PtNi3Si8 (R-3m)

This crystal was modelled from CoNi3Si8 (R-3m; itself made from NiSi2 by substitution) by replacing Co by Pt.

How was it computed?
Structure relaxed by PBE in the program VASP. Relaxed separately: the machine-learned potential MACE-MPA-0.

Computing times, on virtual CPUs of a shared server
Method | k-points | One run
PBE (VASP) | 10×10×10 | 2.1 min on 6 CPUs
LAK (VASP) | 10×10×10 | 4.3 min on 12 CPUs
MACE-MPA-0 | n/a | under 1 s on 1 CPU
One run is the wall time to compute the 12-atom cell from scratch, at fixed geometry with those k-points, plus any analysis of its bands, orbitals and charges, which differs between methods.

The density of states is a broadened average over interpolated bands, and can be 20% or more from the value at the Fermi level itself. The properties listed below are for a state with no moment on Ni.

What does the calculation predict?
Method | Formation energy (eV/atom) | Volume per atom (Å³) | Bulk modulus (GPa) | Density of states within 0.4 eV of E_F (states/eV per atom)
PBE | −0.351 | 14.24 | n/a | 0.30
MACE-MPA-0 | −0.348 | 14.23 | 151 | n/a

It has no band gap in PBE, and the states at the Fermi level are mainly Ni d and Si s. The tight-binding model GFN1-xTB has no result, as it relaxes the crystal to another structure.

What is known of its stability?
At 0 K, MACE-MPA-0 finds a vibration that is very soft or unstable.

Where are the atoms?
The crystal is trigonal (R-3m). Its primitive cell in extended XYZ format, in Å:
12
Lattice="-1.9604 3.3955 0 1.9604 3.3955 0 -1.9604 -1.1318 -12.8324" pbc="T T T"
Si -1.96 3.395 -2.556
Si 0 2.264 -0.967
Si -1.96 3.395 -11.865
Si 0 2.264 -10.276
Si -1.96 1.132 -8.761
Si -1.96 3.395 -7.17
Si 0 2.264 -5.662
Si 0 4.527 -4.071
Pt 0 0 0
Ni 0 2.264 -3.293
Ni -1.96 3.395 -9.54
Ni -1.96 1.132 -6.416